Relaxed structures: YScPd2

Films of YScPd2 with (110) faces were cut to different thicknesses. Each has the bulk's composition, and bare surfaces. The in-plane lattice was held at the bulk's, and all atoms relaxed.

YScPd2 (P4/mmm), relaxed in PBEsol (GPAW):
{"group": "P4/mmm", "cell": {"a": 3.328, "c": 6.868}, "sites": [["Pd", "2h", 0.5, 0.5, 0.2737], ["Sc", "1b", 0, 0, 0.5], ["Y", "1a", 0, 0, 0]]}

The (110) surface of YScPd2 (P4/mmm), 4.7 Å film, relaxed in r2SCAN (VASP):
8
Lattice="6.9329 0 0 0 4.7605 0 0 0 15.3699" pbc="T T F"
Y 0 2.38 6.389
Sc 3.466 2.38 6.507
Pd 1.848 0 6.786
Pd 5.085 0 6.786
Pd 1.848 2.38 8.584
Pd 5.085 2.38 8.584
Sc 3.466 0 8.863
Y 0 0 8.981

The (110) surface of YScPd2 (P4/mmm), 4.7 Å film, relaxed in PBEsol (GPAW):
8
Lattice="6.867 0 0 0 4.7075 0 0 0 15.3699" pbc="T T F"
Y 0 2.354 6.393
Sc 3.433 2.354 6.505
Pd 1.828 0 6.799
Pd 5.039 0 6.799
Pd 1.828 2.354 8.571
Pd 5.039 2.354 8.571
Sc 3.433 0 8.864
Y 0 0 8.976

The (110) surface of YScPd2 (P4/mmm), 7.1 Å film, relaxed in r2SCAN (VASP):
12
Lattice="6.9329 0 0 0 4.7605 0 0 0 17.7397" pbc="T T F"
Y 0 2.38 6.356
Sc 3.466 2.38 6.589
Pd 1.883 0 6.708
Pd 5.05 0 6.708
Y 0 0 8.87
Sc 3.466 0 8.87
Pd 1.836 2.38 8.87
Pd 5.097 2.38 8.87
Pd 1.883 0 11.032
Pd 5.05 0 11.032
Sc 3.466 2.38 11.151
Y 0 2.38 11.384

The (110) surface of YScPd2 (P4/mmm), 7.1 Å film, relaxed in PBEsol (GPAW):
12
Lattice="6.867 0 0 0 4.7075 0 0 0 17.7397" pbc="T T F"
Y 0 2.354 6.379
Sc 3.433 2.354 6.602
Pd 1.862 0 6.725
Pd 5.005 0 6.725
Y 0 0 8.87
Sc 3.433 0 8.87
Pd 1.817 2.354 8.87
Pd 5.05 2.354 8.87
Pd 1.862 0 11.014
Pd 5.005 0 11.014
Sc 3.433 2.354 11.138
Y 0 2.354 11.361

The (110) surface of YScPd2 (P4/mmm), 9.5 Å film, relaxed in r2SCAN (VASP):
16
Lattice="6.9329 0 0 0 4.7605 0 0 0 20.1096" pbc="T T F"
Y 0 2.38 6.327
Sc 3.466 2.38 6.557
Pd 1.891 0 6.743
Pd 5.042 0 6.743
Pd 1.857 2.38 8.787
Pd 5.076 2.38 8.787
Y 0 0 8.858
Sc 3.466 0 8.932
Sc 3.466 2.38 11.177
Pd 1.857 0 11.323
Pd 5.076 0 11.323
Y 0 2.38 11.251
Pd 1.891 2.38 13.367
Pd 5.042 2.38 13.367
Sc 3.466 0 13.553
Y 0 0 13.782

The (110) surface of YScPd2 (P4/mmm), 9.5 Å film, relaxed in PBEsol (GPAW):
16
Lattice="6.867 0 0 0 4.7075 0 0 0 20.1096" pbc="T T F"
Y 0 2.354 6.367
Sc 3.433 2.354 6.575
Pd 1.87 0 6.777
Pd 4.997 0 6.777
Pd 1.84 2.354 8.786
Pd 5.027 2.354 8.786
Y 0 0 8.88
Sc 3.433 0 8.948
Y 0 2.354 11.229
Sc 3.433 2.354 11.162
Pd 1.84 0 11.323
Pd 5.027 0 11.323
Pd 1.87 2.354 13.332
Pd 4.997 2.354 13.332
Sc 3.433 0 13.535
Y 0 0 13.743
